Relaxed structures: HfTi4C2N3

One point defect at a time was put into HfTi4C2N3: C vacancy (next to 6 Ti); Ti vacancy (site 4 of 4); Hf vacancy. The perfect cell has 40 atoms. Its lattice was held, and the atoms relaxed.

A neutral C vacancy (next to 6 Ti) in HfTi4C2N3 (R3m), 40-atom cell, relaxed in r2SCAN:
{"group": "R3m", "cell": {"a": 6.138, "c": 37.51}, "sites": [["C", "3a", 0, 0, 0.2026], ["C", "9b", 0.1667, 0.3334, 0.3334], ["C", "9b", 0.1668, 0.3335, 0.536], ["Hf", "3a", 0, 0, 0.5003], ["Hf", "9b", 0.1668, 0.3335, 0.8337], ["N", "3a", 0, 0, 0.3987], ["N", "3a", 0, 0, 0.6024], ["N", "3a", 0, 0, 0.7966], ["N", "9b", 0.0002, 0.5001, 0.7967], ["N", "9b", 0.0028, 0.5014, 0.6019], ["N", "9b", 0.1675, 0.3351, 0.7325], ["Ti", "3a", 0, 0, 0.0965], ["Ti", "3a", 0, 0, 0.302], ["Ti", "3a", 0, 0, 0.6986], ["Ti", "3a", 0, 0, 0.9022], ["Ti", "9b", 0.0022, 0.5011, 0.9018], ["Ti", "9b", 0.0136, 0.5068, 0.2996], ["Ti", "9b", 0.1672, 0.3344, 0.4302], ["Ti", "9b", 0.1734, 0.3468, 0.0342]]}

A neutral C vacancy (next to 6 Ti) in HfTi4C2N3 (R3m), 40-atom cell, relaxed in PBEsol:
{"group": "R3m", "cell": {"a": 6.096, "c": 37.25}, "sites": [["C", "3a", 0, 0, 0.2029], ["C", "9b", 0.1667, 0.3334, 0.3334], ["C", "9b", 0.1668, 0.3335, 0.5362], ["Hf", "3a", 0, 0, 0.5002], ["Hf", "9b", 0.1668, 0.3336, 0.8336], ["N", "3a", 0, 0, 0.3985], ["N", "3a", 0, 0, 0.6024], ["N", "3a", 0, 0, 0.7964], ["N", "9b", 0.0002, 0.5001, 0.7965], ["N", "9b", 0.0025, 0.5013, 0.602], ["N", "9b", 0.1675, 0.3351, 0.7323], ["Ti", "3a", 0, 0, 0.0965], ["Ti", "3a", 0, 0, 0.3018], ["Ti", "3a", 0, 0, 0.6988], ["Ti", "3a", 0, 0, 0.9024], ["Ti", "9b", 0.002, 0.501, 0.902], ["Ti", "9b", 0.0135, 0.5067, 0.2996], ["Ti", "9b", 0.1671, 0.3342, 0.4302], ["Ti", "9b", 0.1734, 0.3467, 0.0343]]}

A neutral Ti vacancy (site 4 of 4) in HfTi4C2N3 (R3m), 40-atom cell, relaxed in r2SCAN:
{"group": "R3m", "cell": {"a": 6.138, "c": 37.51}, "sites": [["C", "3a", 0, 0, 0.2031], ["C", "3a", 0, 0, 0.9996], ["C", "9b", 0.01, 0.505, 0.2018], ["C", "9b", 0.1679, 0.3359, 0.3338], ["Hf", "3a", 0, 0, 0.4993], ["Hf", "9b", 0.0042, 0.5021, 0.5021], ["N", "3a", 0, 0, 0.3995], ["N", "3a", 0, 0, 0.6006], ["N", "3a", 0, 0, 0.7971], ["N", "9b", 0, 0.5, 0.3994], ["N", "9b", 0.0019, 0.501, 0.7965], ["N", "9b", 0.1739, 0.3479, 0.9367], ["Ti", "3a", 0, 0, 0.0978], ["Ti", "3a", 0, 0, 0.3008], ["Ti", "3a", 0, 0, 0.6987], ["Ti", "9b", 0.0004, 0.5002, 0.6989], ["Ti", "9b", 0.1675, 0.3349, 0.4307], ["Ti", "9b", 0.1682, 0.3364, 0.235], ["Ti", "9b", 0.1706, 0.3412, 0.6324]]}

A neutral Ti vacancy (site 4 of 4) in HfTi4C2N3 (R3m), 40-atom cell, relaxed in PBEsol:
{"group": "R3m", "cell": {"a": 6.096, "c": 37.25}, "sites": [["C", "3a", 0, 0, 0.2033], ["C", "3a", 0, 0, 0.9996], ["C", "9b", 0.0082, 0.5041, 0.2022], ["C", "9b", 0.1679, 0.3357, 0.3336], ["Hf", "3a", 0, 0, 0.4994], ["Hf", "9b", 0.0036, 0.5018, 0.5017], ["N", "3a", 0, 0, 0.3993], ["N", "3a", 0, 0, 0.6008], ["N", "3a", 0, 0, 0.7969], ["N", "9b", 0.0013, 0.5007, 0.7964], ["N", "9b", 0.1667, 0.3334, 0.7325], ["N", "9b", 0.1732, 0.3464, 0.9365], ["Ti", "3a", 0, 0, 0.0976], ["Ti", "3a", 0, 0, 0.3009], ["Ti", "3a", 0, 0, 0.699], ["Ti", "9b", 0.0005, 0.5002, 0.6991], ["Ti", "9b", 0.1673, 0.3347, 0.4307], ["Ti", "9b", 0.1677, 0.3355, 0.2353], ["Ti", "9b", 0.1702, 0.3403, 0.6325]]}

A neutral Hf vacancy in HfTi4C2N3 (R3m), 40-atom cell, relaxed in r2SCAN:
{"group": "R3m", "cell": {"a": 6.138, "c": 37.51}, "sites": [["C", "3a", 0, 0, 0.0004], ["C", "3a", 0, 0, 0.2023], ["C", "9b", 0.0002, 0.5001, 0.0003], ["C", "9b", 0.1694, 0.3388, 0.5369], ["Hf", "9b", 0.0006, 0.5003, 0.5002], ["N", "3a", 0, 0, 0.3999], ["N", "3a", 0, 0, 0.601], ["N", "3a", 0, 0, 0.7972], ["N", "9b", 0.0021, 0.5011, 0.3995], ["N", "9b", 0.0117, 0.5058, 0.7947], ["N", "9b", 0.1667, 0.3334, 0.9352], ["Ti", "3a", 0, 0, 0.0963], ["Ti", "3a", 0, 0, 0.3009], ["Ti", "3a", 0, 0, 0.6996], ["Ti", "3a", 0, 0, 0.9023], ["Ti", "9b", 0.0006, 0.5003, 0.3012], ["Ti", "9b", 0.01, 0.505, 0.0993], ["Ti", "9b", 0.1672, 0.3344, 0.0324], ["Ti", "9b", 0.1705, 0.3411, 0.2337]]}

A neutral Hf vacancy in HfTi4C2N3 (R3m), 40-atom cell, relaxed in PBEsol:
{"group": "R3m", "cell": {"a": 6.096, "c": 37.25}, "sites": [["C", "3a", 0, 0, 0.0003], ["C", "3a", 0, 0, 0.2026], ["C", "9b", 0.0002, 0.5001, 0.0002], ["C", "9b", 0.1684, 0.3368, 0.5369], ["Hf", "9b", 0.0002, 0.5001, 0.5], ["N", "3a", 0, 0, 0.3997], ["N", "3a", 0, 0, 0.6012], ["N", "3a", 0, 0, 0.797], ["N", "9b", 0.0002, 0.5001, 0.6018], ["N", "9b", 0.0021, 0.5011, 0.3994], ["N", "9b", 0.01, 0.505, 0.7948], ["Ti", "3a", 0, 0, 0.0962], ["Ti", "3a", 0, 0, 0.3009], ["Ti", "3a", 0, 0, 0.6997], ["Ti", "3a", 0, 0, 0.9024], ["Ti", "9b", 0.0006, 0.5003, 0.3011], ["Ti", "9b", 0.0091, 0.5045, 0.0992], ["Ti", "9b", 0.1671, 0.3343, 0.0326], ["Ti", "9b", 0.17, 0.34, 0.2341]]}
